Monoclinic MgZnSn2Se4 from first principles

This crystal was built from CdSnO2 (Pm; itself made from SnO by substitution) by replacing Cd by Zn, then replacing O by Se, then making a 1 + 1 superlattice of Zn and Mg (001) planes (on the ordered crystal's own axes).

PBEsol: plane-wave DFT (VASP), gave the structure
HSE06@PBE: hybrid DFT (GPAW), at the PBEsol geometry
SevenNet-l3i5: machine-learned potential, relaxed for itself
mBJ: DFT with a model potential (VASP), at the PBEsol geometry

Computing times, on virtual CPUs of a shared server
Method | k-points | One run
PBEsol (VASP) | 6×6×2 | not given
mBJ (VASP) | 6×6×2 | not given
HSE06@PBE (GPAW) | 4×3×1 | 55 s on 2 CPUs
SevenNet-l3i5 | n/a | under 1 s on 1 CPU
One run is the wall time to compute the 8-atom cell from scratch, at fixed geometry with those k-points, plus any analysis of its bands, orbitals and charges, which differs between methods.

The crystal is monoclinic (Pm). Its primitive cell in extended XYZ format, in Å:
8
Lattice="4.0584 0 0.0116 0 4.2138 0 -0.2175 0 12.4315" pbc="T T T"
Se 0.699 0 4.955
Se 2.505 0 11.071
Se 0.953 2.107 1.709
Se 2.833 2.107 7.702
Mg 2.99 2.107 0.049
Zn 0.787 2.107 6.216
Sn 2.492 0 2.881
Sn 0.184 0 8.97

Mg has 4 Se at 2.55 to 2.63 Å; Zn has 4 Se at 2.46 to 2.53 Å.

Property | Method and value
Band gap (eV) | PBEsol gives 0.48, HSE06@PBE gives 0.99, mBJ gives 1.14
Formation energy (eV/atom) | PBEsol gives −0.560, SevenNet-l3i5 gives −0.594
Volume per atom (Å³) | PBEsol gives 26.58, SevenNet-l3i5 gives 28.66
Bulk modulus (GPa) | SevenNet-l3i5 gives 22
Harmonic-mean electron mass (m_e) | PBEsol gives 0.281
Harmonic-mean hole mass (m_e) | PBEsol gives 0.48

In PBEsol the gap is direct in this ordered cell; the valence edge is mainly Se p and Sn s.

At 0 K, SevenNet-l3i5 finds no imaginary vibration in a supercell of 32 atoms.